Trigonal Sc4AgZn2Al from first principles

The starting structure is a calculated one from the Alexandria database (agm004798924).

We optimised the atoms and lattice with plane-wave r2SCAN in our DFT code, keeping the symmetry. We then ran the hybrid HSE06 (our DFT code) on the result. For comparison we relaxed it with PBEsol (our DFT code) and the machine-learned potential PET-MAD-S 1.6.

Computing times, on virtual CPUs of a shared Intel Xeon server
Method | k-points | One run
r2SCAN (our DFT code) | 9×9×9 | 81 s on 1 CPU
r2SCAN (VASP) | 9×9×9 | not given
PBEsol (our DFT code) | 9×9×9 | 84 s on 1 CPU
r2SCAN+SOC (our DFT code) | 9×9×9 | 2.2 min on 2 CPUs
HSE06 (our DFT code) | 9×9×9 | 44 s on 16 CPUs
PET-MAD-S 1.6 | n/a | under 1 s on 1 CPU
One run is the wall time to compute the 8-atom cell from scratch, at fixed geometry with those k-points, plus any analysis of its bands, orbitals and charges, which differs between methods.

HSE06 tends to make a metal's bands too wide and its moments too large, so a GGA is often nearer to measurement. The density of states is a broadened average over interpolated bands, and can be 20% or more from the value at the Fermi level itself.

The crystal is trigonal (R-3m). Its primitive cell in extended XYZ format, in Å:
8
Lattice="2.3813 4.1245 0 -2.3813 4.1245 0 0 -2.7496 7.7814" pbc="T T T"
Al 0 2.75 3.891
Sc 0 0 2.907
Sc 0 5.499 4.875
Sc 0 2.75 0.965
Sc 0 2.75 6.816
Zn 0 0 5.795
Zn 0 5.499 1.986
Ag 0 0 0

Property | Method and value
Formation energy (eV/atom) | r2SCAN gives −0.405, PBEsol gives −0.384, PET-MAD-S 1.6 gives −0.419
Volume per atom (Å³) | r2SCAN gives 19.11, PBEsol gives 18.60, PET-MAD-S 1.6 gives 19.20
Bulk modulus (GPa) | PBEsol gives 85, PET-MAD-S 1.6 gives 74
Density of states at E_F (states/eV per atom) | r2SCAN gives 0.65, HSE06 gives 0.49, PBEsol gives 0.77
Shear modulus (GPa) | PBEsol gives 43, PET-MAD-S 1.6 gives 43
Debye temperature from elasticity (K) | PBEsol gives 367, PET-MAD-S 1.6 gives 369
Highest phonon at Γ (cm⁻¹) | PBEsol gives 296, PET-MAD-S 1.6 gives 285

It has no band gap in r2SCAN, and the states at the Fermi level are mainly Sc d. It has none in HSE06 either.

At 0 K, PBEsol finds no imaginary vibration at the zone centre.